Relaxed structures: Hf2ZrSe6

Sheets with different numbers of layers were taken from layered Hf2ZrSe6, stacked as in the bulk. Each sheet stands free in vacuum, and its atoms and in-plane lattice relaxed.

Hf2ZrSe6 (C2/m), relaxed in PBE+D3(BJ):
{"group": "C2/m", "cell": {"a": 13.74, "b": 3.729, "c": 8.858, "beta": 105.32}, "sites": [["Hf", "4i", 0.1667, 0.5, 0.3336], ["Se", "4i", 0.0246, 0, 0.311], ["Se", "4i", 0.144, 0.5, 0.0252], ["Se", "4i", 0.1908, 0.5, 0.6427], ["Zr", "2a", 0, 0, 0]]}

A sheet of Hf2ZrSe6 (C2/m), 1 layer, relaxed in PBE+D3(BJ):
9
Lattice="9.8868 -0.0026 0 -0.7097 3.6809 0 0 0 16.1904" pbc="T T F"
Se 4.232 0.816 6.514
Se 0.72 2.048 6.505
Se 7.044 3.267 6.507
Zr 0 0 8.095
Hf 6.352 1.225 8.092
Hf 2.825 2.454 8.098
Se 2.134 0.411 9.684
Se 8.457 1.631 9.685
Se 4.945 2.862 9.676

A sheet of Hf2ZrSe6 (C2/m), 2 layers, relaxed in PBE+D3(BJ):
18
Lattice="9.8655 -0.0027 0 -0.7082 3.6732 0 0 0 22.2601" pbc="T T F"
Se 4.224 0.815 6.501
Se 0.717 2.043 6.495
Se 7.03 3.26 6.497
Zr 0.002 0 8.092
Hf 6.34 1.222 8.084
Hf 2.819 2.448 8.087
Se 2.131 0.411 9.675
Se 8.44 1.627 9.68
Se 4.934 2.856 9.668
Se 4.214 0.813 12.586
Se 0.703 2.04 12.592
Se 7.063 3.267 12.58
Hf 0.006 0.001 14.176
Zr 6.344 1.223 14.168
Hf 2.818 2.448 14.173
Se 2.121 0.409 15.759
Se 8.473 1.634 15.763
Se 4.921 2.854 15.765

A sheet of Hf2ZrSe6 (C2/m), 3 layers, relaxed in PBE+D3(BJ):
27
Lattice="9.8583 -0.0028 0 -0.7077 3.6707 0 0 0 28.3298" pbc="T T F"
Se 4.222 0.814 6.502
Se 0.717 2.042 6.496
Se 7.026 3.258 6.499
Zr 0.003 0.001 8.095
Hf 6.336 1.222 8.087
Hf 2.818 2.447 8.089
Se 2.131 0.411 9.678
Se 8.434 1.626 9.683
Se 4.931 2.854 9.671
Se 4.213 0.812 12.578
Se 0.704 2.039 12.582
Se 7.057 3.264 12.573
Hf 0.007 0.001 14.166
Zr 6.341 1.223 14.165
Hf 2.817 2.447 14.164
Se 2.12 0.409 15.747
Se 8.469 1.633 15.752
Se 4.917 2.852 15.757
Se 4.248 0.819 18.646
Se 0.693 2.037 18.652
Se 7.044 3.262 18.658
Hf 0.006 0.001 20.24
Hf 6.346 1.224 20.243
Zr 2.821 2.447 20.235
Se 2.107 0.406 21.834
Se 8.46 1.631 21.827
Se 4.949 2.858 21.831
